Relaxed structures: InCu3O2

Hydrostatic pressure was applied to InCu3O2. The atoms and the lattice relaxed at each pressure.

InCu3O2 (Pmma), unstable to distortion according to a learned potential, relaxed in r2SCAN (VASP):
{"group": "Pmma", "cell": {"a": 7.08, "b": 5.774, "c": 4.551}, "sites": [["Cu", "2c", 0, 0, 0.5], ["Cu", "4k", 0.25, 0.2537, 0.1081], ["In", "2d", 0, 0.5, 0.5], ["O", "2e", 0.25, 0, 0.3608], ["O", "2f", 0.25, 0.5, 0.8569]]}

InCu3O2 (Pmma), at 4 GPa, relaxed in r2SCAN (VASP):
{"group": "Pmma", "cell": {"a": 7.406, "b": 5.647, "c": 4.114}, "sites": [["Cu", "2c", 0, 0, 0.5], ["Cu", "4k", 0.25, 0.246, 0.1188], ["In", "2d", 0, 0.5, 0.5], ["O", "2e", 0.25, 0, 0.4174], ["O", "2f", 0.25, 0.5, 0.8452]]}

InCu3O2 (Pmma), at 4 GPa, relaxed in PBE (VASP) (doubtful: it relaxed to a cell whose proportions differ from the given one's by over 8%):
{"group": "Pmma", "cell": {"a": 7.242, "b": 5.729, "c": 4.392}, "sites": [["Cu", "2c", 0, 0, 0.5], ["Cu", "4k", 0.25, 0.2494, 0.1057], ["In", "2d", 0, 0.5, 0.5], ["O", "2e", 0.25, 0, 0.3795], ["O", "2f", 0.25, 0.5, 0.8467]]}

InCu3O2 (Pmma), at 8 GPa, relaxed in r2SCAN (VASP):
{"group": "Pmma", "cell": {"a": 7.643, "b": 5.655, "c": 3.619}, "sites": [["Cu", "2c", 0, 0, 0.5], ["Cu", "4k", 0.25, 0.2339, 0.1392], ["In", "2d", 0, 0.5, 0.5], ["O", "2e", 0.25, 0, 0.5049], ["O", "2f", 0.25, 0.5, 0.8479]]}

InCu3O2 (Pmma), at 8 GPa, relaxed in PBE (VASP):
{"group": "Pmma", "cell": {"a": 7.667, "b": 5.702, "c": 3.742}, "sites": [["Cu", "2c", 0, 0, 0.5], ["Cu", "4k", 0.25, 0.2359, 0.1323], ["In", "2d", 0, 0.5, 0.5], ["O", "2e", 0.25, 0, 0.4834], ["O", "2f", 0.25, 0.5, 0.8465]]}

InCu3O2 (Pmma), at 16 GPa, relaxed in r2SCAN (VASP):
{"group": "Pmma", "cell": {"a": 7.608, "b": 5.634, "c": 3.35}, "sites": [["Cu", "2c", 0, 0, 0.5], ["Cu", "4k", 0.25, 0.2255, 0.1529], ["In", "2d", 0, 0.5, 0.5], ["O", "2e", 0.25, 0, 0.5715], ["O", "2f", 0.25, 0.5, 0.8546]]}

InCu3O2 (Pmma), at 16 GPa, relaxed in PBE (VASP):
{"group": "Pmma", "cell": {"a": 7.675, "b": 5.675, "c": 3.393}, "sites": [["Cu", "2c", 0, 0, 0.5], ["Cu", "4k", 0.25, 0.2259, 0.1503], ["In", "2d", 0, 0.5, 0.5], ["O", "2e", 0.25, 0, 0.5665], ["O", "2f", 0.25, 0.5, 0.8527]]}
